Relaxed structures: W2MoGeSi5

In W2MoGeSi5, every Ge atom was replaced by Ti or Hf. Each began in the structure of W2MoGeSi5, and the atoms and the lattice relaxed within its symmetry.

W2MoGeSi5 (Cm), relaxed in LAK (VASP):
{"group": "Cm", "cell": {"a": 12.098, "b": 4.585, "c": 4.562, "beta": 100.57}, "sites": [["Ge", "2a", 0.3889, 0.5, 0.4446], ["Mo", "2a", 0.1648, 0.5, 0.3329], ["Si", "2a", 0.0546, 0.5, 0.7798], ["Si", "2a", 0.1141, 0, 0.5559], ["Si", "2a", 0.2215, 0, 0.1151], ["Si", "2a", 0.2753, 0.5, 0.8832], ["Si", "2a", 0.4463, 0, 0.2159], ["W", "2a", 0.0024, 0, 0.0004], ["W", "2a", 0.3323, 0, 0.6721]]}

W2MoTiSi5 (Cm), relaxed in PBEsol (GPAW):
{"group": "Cm", "cell": {"a": 12.156, "b": 4.549, "c": 4.618, "beta": 101.9}, "sites": [["Mo", "2a", 0.1654, 0.5, 0.3308], ["Si", "2a", 0.0526, 0.5, 0.7727], ["Si", "2a", 0.1114, 0, 0.553], ["Si", "2a", 0.2267, 0, 0.1241], ["Si", "2a", 0.277, 0.5, 0.8781], ["Si", "2a", 0.4484, 0, 0.2204], ["Ti", "2a", 0.3856, 0.5, 0.4374], ["W", "2a", 0.0032, 0, 0.0059], ["W", "2a", 0.3297, 0, 0.6775]]}

W2MoTiSi5 (Cm), relaxed in LAK (VASP):
{"group": "Cm", "cell": {"a": 12.232, "b": 4.592, "c": 4.631, "beta": 101.53}, "sites": [["Mo", "2a", 0.1651, 0.5, 0.3316], ["Si", "2a", 0.0516, 0.5, 0.7727], ["Si", "2a", 0.1122, 0, 0.5541], ["Si", "2a", 0.2267, 0, 0.126], ["Si", "2a", 0.2762, 0.5, 0.8767], ["Si", "2a", 0.4488, 0, 0.2187], ["Ti", "2a", 0.3866, 0.5, 0.4357], ["W", "2a", 0.0036, 0, 0.0058], ["W", "2a", 0.3292, 0, 0.6787]]}

W2MoHfSi5 (Cm), relaxed in PBEsol (GPAW):
{"group": "Cm", "cell": {"a": 12.46, "b": 4.585, "c": 4.684, "beta": 102.78}, "sites": [["Hf", "2a", 0.3861, 0.5, 0.431], ["Mo", "2a", 0.1629, 0.5, 0.3315], ["Si", "2a", 0.0498, 0.5, 0.7682], ["Si", "2a", 0.1143, 0, 0.5568], ["Si", "2a", 0.2277, 0, 0.1339], ["Si", "2a", 0.2679, 0.5, 0.868], ["Si", "2a", 0.4554, 0, 0.2097], ["W", "2a", 0.0097, 0, 0.0064], ["W", "2a", 0.3263, 0, 0.6945]]}

W2MoHfSi5 (Cm), relaxed in LAK (VASP):
{"group": "Cm", "cell": {"a": 12.554, "b": 4.624, "c": 4.694, "beta": 102.4}, "sites": [["Hf", "2a", 0.3865, 0.5, 0.4281], ["Mo", "2a", 0.163, 0.5, 0.3334], ["Si", "2a", 0.0491, 0.5, 0.7684], ["Si", "2a", 0.1148, 0, 0.5579], ["Si", "2a", 0.2276, 0, 0.1359], ["Si", "2a", 0.2663, 0.5, 0.8656], ["Si", "2a", 0.4567, 0, 0.2085], ["W", "2a", 0.0103, 0, 0.006], ["W", "2a", 0.3257, 0, 0.6962]]}
